Relaxed structures: Cs2AgYCl6

In Cs2AgYCl6, one Y atom in 4 was replaced by Sr, Ba or Ce. All runs used one cell of 40 atoms, in which the atoms and the lattice relaxed.

Sr substituting for Y in Cs2AgYCl6 (Fm-3m), 1 in 4, spin-polarized, relaxed in PBEsol (VASP):
40
Lattice="-0.0045 -0.0002 10.6 10.6192 -0.0017 -0.0045 -0.0017 10.6009 -0.0002" pbc="T T T"
Cl 10.594 2.799 0.04
Cl 5.28 7.894 0.101
Cs 2.662 2.651 2.649
Cs 7.963 2.651 2.643
Cl 5.313 5.192 2.603
Cs 2.657 7.944 2.65
Cs 7.959 7.947 2.646
Cl 5.309 0.106 2.694
Cl 10.616 5.356 2.69
Cl -0.001 10.547 2.795
Cl 0.018 2.701 5.234
Cl 5.331 7.985 5.186
Cl 7.907 0.019 5.29
Y 0 5.298 5.293
Cl 2.613 5.316 5.29
Ag 5.309 5.297 5.291
Cl 8.005 5.278 5.293
Cl 10.6 7.893 5.348
Ag -0.001 10.599 5.293
Cl 2.712 10.575 5.293
Y 5.308 10.598 5.291
Cl 5.288 2.609 5.396
Cl 0 0.049 7.791
Cs 2.659 2.648 7.936
Cs 7.962 2.65 7.933
Cl 0.003 5.238 7.892
Cs 2.655 7.944 7.94
Cs 7.957 7.943 7.933
Cl 5.309 10.488 7.888
Cl 5.306 5.402 7.98
Cl 5.338 2.701 10.481
Cl 0.024 7.795 10.542
Cl 2.804 0.022 10.589
Ag -0.003 5.298 10.593
Cl 2.709 5.266 10.593
Y 5.307 5.297 10.591
Cl 7.906 5.328 10.589
Sr -0.003 10.598 10.593
Ag 5.306 10.598 10.591
Cl 7.81 10.572 10.593

Ba substituting for Y in Cs2AgYCl6 (Fm-3m), 1 in 4, spin-polarized, relaxed in PBEsol (VASP):
40
Lattice="0.0425 -0.0004 10.6995 10.71 0 0.0425 0 10.595 -0.0004" pbc="T T T"
Ag 5.349 0.003 0.027
Ba 10.704 0.003 0.048
Cl 7.79 0.325 0.033
Y 5.349 5.3 0.027
Ag 10.704 5.3 0.048
Cl 2.768 5.642 0.033
Cl 2.909 10.276 0.021
Cl 5.7 7.88 0.054
Cl 0.306 2.899 0.337
Cs 7.987 2.691 2.743
Cl 5.367 5.279 2.657
Cl 5.366 0.027 2.78
Cs 2.783 2.697 2.788
Cl 0.03 5.66 2.776
Cs 2.787 7.939 2.788
Cs 8.006 7.908 2.758
Cl 0.016 10.255 2.918
Cl 10.704 2.721 5.03
Cl 2.773 0.021 5.38
Y 5.371 0.003 5.377
Ag 10.726 0.003 5.398
Cl 5.385 2.626 5.396
Cl 2.647 5.282 5.38
Ag 5.371 5.3 5.377
Cl 8.095 5.318 5.373
Y 10.726 5.3 5.398
Cl 5.356 7.974 5.357
Cl 7.969 10.579 5.373
Cl 0.037 7.879 5.723
Cl 10.725 0.345 7.835
Cs 2.736 2.692 7.996
Cs 7.955 2.661 7.965
Cl 10.711 4.94 7.977
Cs 2.754 7.909 8.01
Cs 7.958 7.903 7.965
Cl 5.375 10.573 7.974
Cl 5.375 5.321 8.096
Cl 10.435 7.701 10.416
Cl 5.041 2.72 10.7
Cl 7.973 4.958 10.72

Ce substituting for Y in Cs2AgYCl6 (Fm-3m), 1 in 4, spin-polarized, relaxed in PBEsol (VASP):
{"group": "Pm-3m", "cell": {"a": 10.619}, "sites": [["Ag", "1b", 0.5, 0.5, 0.5], ["Ag", "3d", 0, 0, 0.5], ["Ce", "1a", 0, 0, 0], ["Cl", "6e", 0, 0, 0.2545], ["Cl", "6f", 0.2466, 0.5, 0.5], ["Cl", "12h", 0, 0.2549, 0.5], ["Cs", "8g", 0.2524, 0.2524, 0.2524], ["Y", "3c", 0, 0.5, 0.5]]}
